Computed properties of Ti3Rh4Ni (P4/mmm)

Ti3Rh4Ni was modelled from Ti3Rh4Pd (P4/mmm) by replacing Pd by Ni.

How was it computed?
r2SCAN: meta-GGA DFT (VASP), gave the structure
PBEsol: plane-wave DFT (VASP), relaxed for itself
PET-OMat-S: machine-learned potential, relaxed for itself

Computing times, on virtual CPUs of a shared AMD EPYC server
Method | k-points | One run
r2SCAN (VASP) | 9×9×6 | not given
r2SCAN (GPAW) | 9×9×6 | 3.7 min on 8 CPUs
PBEsol (VASP) | 9×9×6 | not given
revTPSS (VASP) | 9×9×6 | not given
MS1 (VASP) | 9×9×6 | not given
PET-OMat-S | n/a | under 1 s on 1 CPU
One run is the wall time to compute the 8-atom cell from scratch, at fixed geometry with those k-points, plus any analysis of its bands, orbitals and charges, which differs between methods.

A machine-learned potential finds that this structure, once disturbed, distorts and gains at least 14 meV per atom. The properties listed below are for a state with no moment on Ni. The density of states is a broadened average over interpolated bands, and can be 20% or more from the value at the Fermi level itself. A review of the runs doubts the density of states, as the average over energy may be far from the value at the Fermi level itself, and can even change the other way.

Where are the atoms?
The crystal is tetragonal (P4/mmm). Its primitive cell in JSON:
{"lattice_angstrom": [[4.1901, 0.0, 0.0], [0.0, 4.1901, 0.0], [0.0, 0.0, 6.4214]], "species": ["Ti", "Ti", "Ti", "Rh", "Rh", "Rh", "Rh", "Ni"], "fractional": [[0.0, 0.0, 0.0], [0.0, 0.0, 0.5], [0.5, 0.5, 0.0], [0.0, 0.5, 0.2417], [0.0, 0.5, 0.7583], [0.5, 0.0, 0.2417], [0.5, 0.0, 0.7583], [0.5, 0.5, 0.5]]}

What is known of its stability?
At 0 K, PET-OMat-S finds it unstable, with imaginary vibration in a supercell of 64 atoms (down to 70i cm⁻¹).

What does the calculation predict?
Property | r2SCAN | PBEsol | PET-OMat-S
Formation energy (eV/atom) | −0.688 | −0.640 | −0.633
Volume per atom (Å³) | 14.09 | 13.79 | 14.33
Bulk modulus (GPa) | n/a | n/a | 188
Density of states at E_F (states/eV per atom) | 0.51 | 0.59 | n/a

It has no band gap in r2SCAN, and the states at the Fermi level are mainly Rh d, Ti d and Ni d.